Relaxed structures: LuH2

In LuH2, one Lu atom in 8 was replaced by Ti, Y or Ta. All runs used one cell of 24 atoms, in which the atoms and the lattice relaxed.

LuH2 (Fm-3m), relaxed in r2SCAN+SOC:
{"group": "Fm-3m", "cell": {"a": 4.986}, "sites": [["H", "8c", 0.25, 0.25, 0.25], ["Lu", "4a", 0, 0, 0]]}

Ti substituting for Lu in LuH2 (Fm-3m), 1 in 8, relaxed in r2SCAN:
{"group": "Fm-3m", "cell": {"a": 9.842}, "sites": [["H", "32f", 0.1179, 0.1179, 0.1179], ["H", "32f", 0.1246, 0.1246, 0.3754], ["Lu", "4b", 0, 0, 0.5], ["Lu", "24d", 0, 0.25, 0.25], ["Ti", "4a", 0, 0, 0]]}

Ti substituting for Lu in LuH2 (Fm-3m), 1 in 8, relaxed in PBEsol:
{"group": "Fm-3m", "cell": {"a": 9.77}, "sites": [["H", "32f", 0.1172, 0.1172, 0.1172], ["H", "32f", 0.1248, 0.1248, 0.3752], ["Lu", "4b", 0, 0, 0.5], ["Lu", "24d", 0, 0.25, 0.25], ["Ti", "4a", 0, 0, 0]]}

Ti substituting for Lu in LuH2 (Fm-3m), 1 in 8, relaxed in r2SCAN+SOC:
{"group": "Fm-3m", "cell": {"a": 9.831}, "sites": [["H", "32f", 0.118, 0.118, 0.118], ["H", "32f", 0.1246, 0.1246, 0.3754], ["Lu", "4b", 0, 0, 0.5], ["Lu", "24d", 0, 0.25, 0.25], ["Ti", "4a", 0, 0, 0]]}

Y substituting for Lu in LuH2 (Fm-3m), 1 in 8, relaxed in r2SCAN:
{"group": "Fm-3m", "cell": {"a": 10.038}, "sites": [["H", "32f", 0.125, 0.125, 0.375], ["H", "32f", 0.1277, 0.1277, 0.1277], ["Lu", "4b", 0, 0, 0.5], ["Lu", "24d", 0, 0.25, 0.25], ["Y", "4a", 0, 0, 0]]}

Y substituting for Lu in LuH2 (Fm-3m), 1 in 8, relaxed in PBEsol:
{"group": "Fm-3m", "cell": {"a": 9.965}, "sites": [["H", "32f", 0.125, 0.125, 0.375], ["H", "32f", 0.1276, 0.1276, 0.1276], ["Lu", "4b", 0, 0, 0.5], ["Lu", "24d", 0, 0.25, 0.25], ["Y", "4a", 0, 0, 0]]}

Y substituting for Lu in LuH2 (Fm-3m), 1 in 8, relaxed in r2SCAN+SOC:
{"group": "Fm-3m", "cell": {"a": 10.027}, "sites": [["H", "32f", 0.125, 0.125, 0.375], ["H", "32f", 0.1279, 0.1279, 0.1279], ["Lu", "4b", 0, 0, 0.5], ["Lu", "24d", 0, 0.25, 0.25], ["Y", "4a", 0, 0, 0]]}

Ta substituting for Lu in LuH2 (Fm-3m), 1 in 8, relaxed in r2SCAN:
{"group": "Fm-3m", "cell": {"a": 9.828}, "sites": [["H", "32f", 0.1162, 0.1162, 0.1162], ["H", "32f", 0.1247, 0.1247, 0.3753], ["Lu", "4b", 0, 0, 0.5], ["Lu", "24d", 0, 0.25, 0.25], ["Ta", "4a", 0, 0, 0]]}

Ta substituting for Lu in LuH2 (Fm-3m), 1 in 8, relaxed in PBEsol:
{"group": "Fm-3m", "cell": {"a": 9.762}, "sites": [["H", "32f", 0.1163, 0.1163, 0.1163], ["H", "32f", 0.125, 0.125, 0.375], ["Lu", "4b", 0, 0, 0.5], ["Lu", "24d", 0, 0.25, 0.25], ["Ta", "4a", 0, 0, 0]]}

Ta substituting for Lu in LuH2 (Fm-3m), 1 in 8, relaxed in r2SCAN+SOC:
{"group": "Fm-3m", "cell": {"a": 9.816}, "sites": [["H", "32f", 0.1163, 0.1163, 0.1163], ["H", "32f", 0.1247, 0.1247, 0.3753], ["Lu", "4b", 0, 0, 0.5], ["Lu", "24d", 0, 0.25, 0.25], ["Ta", "4a", 0, 0, 0]]}
